Relaxed structures: Sn3PtS7Te

In Sn3PtS7Te, one Sn atom in 6 was replaced by Al or Bi. All runs used one cell of 24 atoms, in which the atoms and the lattice relaxed.

Sn3PtS7Te (R3m), relaxed in r2SCAN+D3(BJ):
{"group": "R3m", "cell": {"a": 7.511, "c": 17.58}, "sites": [["Pt", "3a", 0, 0, 0.6231], ["S", "3a", 0, 0, 0.373], ["S", "9b", 0.0339, 0.5169, 0.3692], ["S", "9b", 0.1822, 0.3644, 0.2104], ["Sn", "9b", 0.0042, 0.5021, 0.1235], ["Te", "3a", 0, 0, 0.8948]]}

Al substituting for Sn in Sn3PtS7Te (R3m), 1 in 6, relaxed in r2SCAN:
24
Lattice="-7.4618 0.0807 0.0482 -3.661 -6.5024 0.0482 3.6796 -2.2643 11.6231" pbc="T T T"
Pt -3.746 -2.163 0.757
Te -3.656 -6.5 1.845
S -7.396 -6.689 2.203
S -5.433 -3.137 2.181
S -2.029 -3.142 2.155
Sn -3.707 -4.283 3.702
Sn -5.563 -1.069 3.702
Sn -1.895 -1.094 3.68
S -1.983 -5.533 5.223
S -3.724 -2.15 5.177
S 0.008 -1.959 5.208
S -5.354 -5.516 5.256
Pt -3.65 -6.496 6.651
Te -0.039 -4.411 7.686
S -5.377 -7.493 7.989
S -1.971 -7.408 8.101
S -3.6 -4.586 8.101
Sn -5.563 -5.462 9.539
Sn -0.05 -2.167 9.491
Al -2.022 -5.556 9.628
S -0.117 -6.33 10.932
S -1.74 -3.52 10.932
S -3.736 -6.546 11.005
S 1.629 -3.448 11.018

Al substituting for Sn in Sn3PtS7Te (R3m), 1 in 6, relaxed in PBEsol:
24
Lattice="-7.3894 0.0835 0.0575 -3.6224 -6.4411 0.0575 3.6298 -2.2541 11.5371" pbc="T T T"
Pt -3.708 -2.141 0.762
Te -3.628 -6.444 1.789
S -2 -3.121 2.128
S -7.325 -6.613 2.186
S -5.394 -3.114 2.154
Sn -3.675 -4.248 3.683
Sn -5.517 -1.059 3.683
Sn -1.876 -1.083 3.66
S -1.95 -5.476 5.219
S -3.69 -2.13 5.171
S 0.004 -1.96 5.198
S -5.318 -5.458 5.255
Pt -3.618 -6.438 6.616
Te -0.086 -4.399 7.591
S -5.342 -7.434 7.925
S -1.94 -7.349 8.042
S -3.568 -4.53 8.042
Sn -0.059 -2.157 9.424
Sn -5.52 -5.413 9.481
Al -2.007 -5.509 9.568
S -0.125 -6.296 10.873
S -1.748 -3.485 10.873
S -3.703 -6.487 10.961
S 1.616 -3.417 10.963

Al substituting for Sn in Sn3PtS7Te (R3m), 1 in 6, relaxed in r2SCAN+D3(BJ):
24
Lattice="-7.389 0.0817 0.0437 -3.6238 -6.4399 0.0437 3.6508 -2.2399 11.5658" pbc="T T T"
Pt -3.708 -2.141 0.751
Te -3.615 -6.435 1.815
S -1.987 -3.12 2.138
S -7.32 -6.601 2.181
S -5.398 -3.117 2.165
Sn -3.669 -4.243 3.68
Sn -5.508 -1.056 3.68
Sn -1.872 -1.081 3.661
S -5.318 -5.452 5.229
S -1.941 -5.468 5.193
S -3.687 -2.128 5.162
S 0.008 -1.961 5.185
Pt -3.61 -6.432 6.614
Te -0.037 -4.369 7.633
S -5.339 -7.43 7.943
S -1.926 -7.344 8.052
S -3.558 -4.518 8.052
Sn -0.043 -2.145 9.444
Sn -5.503 -5.405 9.488
Al -1.991 -5.497 9.574
S -0.11 -6.287 10.878
S -1.734 -3.473 10.878
S -3.69 -6.478 10.957
S 1.64 -3.401 10.962

Bi substituting for Sn in Sn3PtS7Te (R3m), 1 in 6, relaxed in r2SCAN:
24
Lattice="-7.7013 -0.0686 -0.0588 -3.9101 -6.6352 -0.0588 3.9216 -2.1136 11.8097" pbc="T T T"
Pt -3.807 -2.198 0.754
Te -3.896 -6.627 1.834
S -7.735 -6.871 2.104
S -5.527 -3.191 2.126
S -2.117 -3.194 2.163
Sn -3.851 -4.382 3.662
Sn -5.721 -1.144 3.662
Sn -1.947 -1.124 3.694
S -3.84 -2.217 5.138
S -5.583 -5.651 5.17
S -2.198 -5.647 5.215
S 0.016 -1.94 5.228
Pt -3.909 -6.635 6.578
Te 0.094 -4.324 7.701
S -2.202 -7.67 7.941
S -3.952 -4.638 7.941
S -5.592 -7.606 8.006
Sn -5.731 -5.535 9.543
Bi -1.931 -5.492 9.564
Sn 0.042 -2.126 9.601
S -3.936 -6.65 11.053
S 1.779 -3.351 11.125
S 0.168 -6.3 11.215
S -1.581 -3.271 11.215

Bi substituting for Sn in Sn3PtS7Te (R3m), 1 in 6, relaxed in PBEsol:
24
Lattice="-7.6352 -0.0698 -0.0709 -3.878 -6.5773 -0.0709 3.9067 -2.0829 11.708" pbc="T T T"
Pt -3.779 -2.182 0.744
Te -3.852 -6.562 1.752
S -7.667 -6.797 2.042
S -5.49 -3.169 2.092
S -2.085 -3.172 2.113
Sn -3.809 -4.34 3.623
Sn -5.663 -1.128 3.623
Sn -1.925 -1.111 3.655
S -5.541 -5.588 5.131
S -3.794 -2.19 5.113
S -2.158 -5.585 5.179
S 0.026 -1.935 5.202
Pt -3.869 -6.572 6.507
Te 0.118 -4.27 7.57
S -2.159 -7.6 7.839
S -3.904 -4.577 7.839
S -5.545 -7.54 7.908
Sn -5.669 -5.478 9.444
Bi -1.9 -5.435 9.471
Sn 0.057 -2.101 9.515
S -3.886 -6.582 10.966
S 1.788 -3.306 11.044
S 0.179 -6.259 11.137
S -1.574 -3.224 11.137

Bi substituting for Sn in Sn3PtS7Te (R3m), 1 in 6, relaxed in r2SCAN+D3(BJ):
24
Lattice="-7.621 -0.0636 -0.0539 -3.8656 -6.5682 -0.0539 3.875 -2.0992 11.7455" pbc="T T T"
Pt -3.769 -2.176 0.753
Te -3.855 -6.562 1.811
S -7.653 -6.779 2.097
S -5.491 -3.171 2.115
S -2.076 -3.175 2.151
Sn -3.812 -4.341 3.647
Sn -5.665 -1.131 3.647
Sn -1.927 -1.112 3.677
S -3.8 -2.194 5.129
S -5.543 -5.584 5.15
S -2.154 -5.58 5.194
S 0.014 -1.945 5.204
Pt -3.867 -6.569 6.55
Te 0.089 -4.285 7.642
S -2.155 -7.608 7.9
S -3.911 -4.567 7.9
S -5.553 -7.542 7.967
Sn -5.674 -5.479 9.497
Bi -1.91 -5.439 9.519
Sn 0.039 -2.111 9.551
S -3.892 -6.583 11.015
S 1.773 -3.313 11.07
S 0.162 -6.268 11.159
S -1.592 -3.23 11.159
